Relaxed structures: Hf5Zr

Films of Hf5Zr with (11-20) faces were cut to different thicknesses. Each has the bulk's composition, and bare surfaces. The in-plane lattice was held at the bulk's, and all atoms relaxed.

The (11-20) surface of Hf5Zr (P-6m2), 4.7 Å film, relaxed in PBEsol:
18
Lattice="15.0665 0 0 0 5.4777 0 0 0 16.1621" pbc="T T F"
Hf 7.533 0.743 6.617
Hf 2.55 0.766 6.618
Hf 12.517 0.766 6.618
Hf 5.027 2.883 6.612
Hf 10.039 2.883 6.612
Zr 0 2.968 6.576
Zr 0 0.042 8.081
Hf 2.524 3.63 8.081
Hf 7.533 3.618 8.081
Hf 12.542 3.63 8.081
Hf 5.036 5.44 8.081
Hf 10.031 5.44 8.081
Hf 7.533 0.743 9.545
Hf 2.55 0.766 9.544
Hf 12.517 0.766 9.544
Hf 5.027 2.883 9.55
Hf 10.039 2.883 9.55
Zr 0 2.968 9.586

The (11-20) surface of Hf5Zr (P-6m2), 6.3 Å film, relaxed in PBEsol:
24
Lattice="15.0665 0 0 0 5.4777 0 0 0 17.7431" pbc="T T F"
Hf 2.569 0.798 6.641
Hf 12.498 0.798 6.641
Hf 5.02 2.846 6.65
Hf 10.046 2.846 6.65
Zr 0 2.91 6.632
Hf 7.533 0.766 6.65
Zr 0 0.06 8.075
Hf 7.533 3.636 8.11
Hf 2.527 3.674 8.127
Hf 12.539 3.674 8.127
Hf 5.035 5.43 8.122
Hf 10.031 5.43 8.122
Hf 2.527 0.935 9.616
Hf 7.533 0.897 9.633
Hf 12.539 0.935 9.616
Hf 5.035 2.691 9.621
Hf 10.031 2.691 9.621
Zr 0 2.799 9.668
Hf 5.02 0.107 11.093
Hf 10.046 0.107 11.093
Zr 0 0.171 11.111
Hf 2.569 3.537 11.102
Hf 7.533 3.505 11.093
Hf 12.498 3.537 11.102

The (11-20) surface of Hf5Zr (P-6m2), 7.9 Å film, relaxed in PBEsol:
30
Lattice="15.0665 0 0 0 5.4777 0 0 0 19.3241" pbc="T T F"
Hf 2.548 0.802 6.645
Hf 7.533 0.779 6.645
Hf 12.519 0.802 6.645
Zr 0 2.883 6.613
Hf 5.031 2.854 6.649
Hf 10.035 2.854 6.649
Hf 2.535 3.683 8.119
Hf 7.533 3.679 8.121
Hf 12.531 3.683 8.119
Hf 5.033 5.437 8.12
Hf 10.033 5.437 8.12
Zr 0 5.455 8.097
Hf 2.538 0.902 9.662
Hf 7.533 0.898 9.662
Hf 12.528 0.902 9.662
Hf 5.028 2.743 9.662
Hf 10.039 2.743 9.662
Zr 0 2.757 9.662
Hf 2.535 3.683 11.205
Hf 7.533 3.679 11.203
Hf 12.531 3.683 11.205
Hf 5.033 5.437 11.204
Hf 10.033 5.437 11.204
Zr 0 5.455 11.227
Hf 2.548 0.802 12.679
Hf 7.533 0.779 12.679
Hf 12.519 0.802 12.679
Zr 0 2.883 12.711
Hf 5.031 2.854 12.675
Hf 10.035 2.854 12.675

The (11-20) surface of Hf5Zr (P-6m2), 9.5 Å film, relaxed in PBEsol:
36
Lattice="15.0665 0 0 0 5.4777 0 0 0 20.9051" pbc="T T F"
Hf 2.554 0.802 6.638
Hf 7.533 0.778 6.641
Hf 12.513 0.802 6.638
Zr 0 2.891 6.595
Hf 5.031 2.855 6.646
Hf 10.036 2.855 6.646
Hf 2.53 3.679 8.108
Hf 7.533 3.672 8.115
Hf 12.537 3.679 8.108
Hf 5.032 5.439 8.114
Hf 10.034 5.439 8.114
Zr 0 5.466 8.076
Hf 2.541 0.892 9.665
Hf 7.533 0.889 9.667
Hf 12.526 0.892 9.665
Zr 0 2.767 9.664
Hf 5.027 2.751 9.663
Hf 10.04 2.751 9.663
Zr 0 0.028 11.241
Hf 5.027 0.012 11.242
Hf 10.04 0.012 11.242
Hf 2.541 3.631 11.24
Hf 7.533 3.628 11.239
Hf 12.526 3.631 11.24
Hf 2.53 0.94 12.797
Hf 7.533 0.933 12.79
Hf 12.537 0.94 12.797
Zr 0 2.727 12.83
Hf 5.032 2.7 12.791
Hf 10.034 2.7 12.791
Hf 5.031 0.116 14.259
Hf 10.036 0.116 14.259
Zr 0 0.153 14.31
Hf 2.554 3.541 14.267
Hf 7.533 3.517 14.265
Hf 12.513 3.541 14.267
